Relaxed structures: SnSi3

In SnSi3, a fraction x of the Sn atoms was replaced by C. Every composition used one cell of 8 atoms with 2 of these sites, and the atoms and the lattice relaxed.

SnSi3 (P21/m), relaxed in LDA (CP2K):
{"group": "P2_1/m", "cell": {"a": 6.574, "b": 3.898, "c": 6.963, "beta": 90.22}, "sites": [["Si", "2e", 0.0389, 0.25, 0.9098], ["Si", "2e", 0.0667, 0.75, 0.4212], ["Si", "2e", 0.4288, 0.75, 0.435], ["Sn", "2e", 0.4223, 0.25, 0.8929]]}

SnCSi6 (Pm), relaxed in r2SCAN (our DFT code):
{"group": "Pm", "cell": {"a": 6.198, "b": 3.759, "c": 6.504, "beta": 90.12}, "sites": [["C", "1a", 0.4266, 0, 0.894], ["Si", "1a", 0.117, 0, 0.908], ["Si", "1a", 0.5412, 0, 0.6226], ["Si", "1a", 0.9242, 0, 0.5958], ["Si", "1b", 0.0454, 0.5, 0.4203], ["Si", "1b", 0.4238, 0.5, 0.4375], ["Si", "1b", 0.9708, 0.5, 0.0702], ["Sn", "1b", 0.5509, 0.5, 0.0518]]}

SnCSi6 (Pm), relaxed in LDA (CP2K):
{"group": "Pm", "cell": {"a": 6.127, "b": 3.712, "c": 6.424, "beta": 90.13}, "sites": [["C", "1a", 0.4277, 0, 0.8956], ["Si", "1a", 0.1174, 0, 0.9082], ["Si", "1a", 0.5415, 0, 0.6231], ["Si", "1a", 0.9242, 0, 0.5961], ["Si", "1b", 0.0449, 0.5, 0.4195], ["Si", "1b", 0.4242, 0.5, 0.4364], ["Si", "1b", 0.9689, 0.5, 0.0693], ["Sn", "1b", 0.5511, 0.5, 0.0519]]}

CSi3 (P21/m), unstable to distortion according to a learned potential, relaxed in LDA (CP2K):
{"group": "P2_1/m", "cell": {"a": 5.72, "b": 3.475, "c": 5.926, "beta": 90.84}, "sites": [["C", "2e", 0.4501, 0.75, 0.0592], ["Si", "2e", 0.0552, 0.25, 0.6061], ["Si", "2e", 0.1165, 0.75, 0.0568], ["Si", "2e", 0.4531, 0.25, 0.6261]]}
